Crystal record: HfNb2MnP2 (Pmn21)

The starting structure is that of NbMnP (Pnma), with half of the Mn replaced by Hf in one ordered arrangement.

Method
We optimised the atoms and lattice with plane-wave PBEsol in VASP, keeping the symmetry. We then ran r2SCAN+rVV10 (VASP) on the result. For comparison we relaxed it with the machine-learned potential MACE-MPA-0.

Computing times, on virtual CPUs of a shared server
Method | k-points | One run
PBEsol (VASP) | 10×5×4 | 3.9 min on 12 CPUs
r2SCAN+rVV10 (VASP) | 10×5×4 | 9.7 min on 12 CPUs
MACE-MPA-0 | n/a | under 1 s on 1 CPU
One run is the wall time to compute the 12-atom cell from scratch, at fixed geometry with those k-points, plus any analysis of its bands, orbitals and charges, which differs between methods.

The density of states is a broadened average over interpolated bands, and can be 20% or more from the value at the Fermi level itself. The formation energy's elemental references include antiferromagnetic fcc Mn and orthorhombic P. The spins were started parallel, and another order may lie lower.

Structure
data_HfNb2MnP2
_symmetry_space_group_name_H-M 'Pmn21'
_symmetry_Int_Tables_number 31
_cell_length_a 3.457
_cell_length_b 6.551
_cell_length_c 7.824
_cell_angle_alpha 90
_cell_angle_beta 90
_cell_angle_gamma 90
loop_
_atom_site_label
_atom_site_fract_x
_atom_site_fract_y
_atom_site_fract_z
P1 0 0.4943 0.6437
P2 0 0.0026 0.8556
Mn1 0 0.4139 0.9461
Nb1 0 0.7877 0.1674
Nb2 0 0.2952 0.3325
Hf1 0 0.8707 0.5547

Properties
Formation energy (eV/atom): PBEsol gives −0.826, MACE-MPA-0 gives −0.757
Spin moment per atom (μB): PBEsol gives 0.31, r2SCAN+rVV10 gives 0.42
Volume per atom (Å³): PBEsol gives 14.77, MACE-MPA-0 gives 15.12
Bulk modulus (GPa): MACE-MPA-0 gives 157
Density of states within 0.4 eV of E_F (states/eV per atom): PBEsol gives 0.60, r2SCAN+rVV10 gives 0.44

It has no band gap in PBEsol, and the states at the Fermi level are mainly Nb d and Mn d.

Stability
At 0 K, MACE-MPA-0 finds no imaginary vibration in a supercell of 48 atoms.